Cs4Mg2Zn2As3P (Fmm2)

Cs4Mg2Zn2As3P was derived from Cs2MgCdP2 (P-4m2) by replacing 75% of the P by As in an ordered pattern, then replacing Cd by Zn.

Method
Our DFT code relaxed the cell in PBEsol, with our DFT code's soft PAW datasets, plane waves to 420 eV, Gaussian smearing of 0.1 eV. That geometry also served for OFR2 (VASP). A copy was also relaxed with the hybrid HSE06 (our DFT code) and the machine-learned potential PET-MAD-S 1.6.

Computing times, on virtual CPUs of a shared Intel Xeon server
Method | k-points | One run
PBEsol (our DFT code) | 5×5×5 | 2.8 min on 2 CPUs
OFR2 (VASP) | 5×5×5 | not given
r2SCAN (our DFT code) | 5×5×5 | 2.5 min on 2 CPUs
HSE12s (VASP) | 3×3×3 | not given
HSE06 (our DFT code) | 5×5×5 | 3.3 min on 8 CPUs
PET-MAD-S 1.6 | n/a | under 1 s on 1 CPU
One run is the wall time to compute the 12-atom cell from scratch, at fixed geometry with those k-points, plus any analysis of its bands, orbitals and charges, which differs between methods.

The formation energy's elemental references include orthorhombic P. OFR2 is an orbital-free form of r2SCAN, made for metals, which takes the density's Laplacian in place of the kinetic energy density. OFR2 typically makes a semiconductor's gap 1.0 eV too narrow.

Properties
Property | PBEsol | HSE06 | PET-MAD-S 1.6 | OFR2
Band gap (eV) | 0.58 | 1.23 | n/a | 0.76
Formation energy (eV/atom) | −0.548 | −0.615 | −0.683 | n/a
Volume per atom (Å³) | 28.25 | 30.04 | 29.11 | n/a
Bulk modulus (GPa) | 19 | n/a | 24 | n/a
Harmonic-mean electron mass (m_e) | n/a | 0.192 | n/a | 0.231
Harmonic-mean hole mass (m_e) | n/a | 0.56 | n/a | n/a

In PBEsol the gap is nearly direct; the valence edge is mainly As p.

Stability
At 0 K, PBEsol finds no imaginary vibration at the zone centre.

Structure
The crystal is orthorhombic (Fmm2). Its primitive cell in POSCAR format:
Cs4Mg2Zn2As3P
1.0
-4.4223 4.4172 0
-4.4223 -4.4172 0
4.4223 0 8.6769
Mg As P Zn Cs
2 3 1 2 4
Direct
0.0031 0.0031 0.002
0.499 0.499 0.002
0.6666 0.1666 0.8331
0.1666 0.6666 0.8331
0.8346 0.8346 0.1692
0.3301 0.3301 0.1602
0.0057 0.4962 0.0019
0.4962 0.0057 0.0019
0.4231 0.9231 0.3463
0.9231 0.4231 0.3463
0.0756 0.0756 0.6511
0.5764 0.5764 0.6528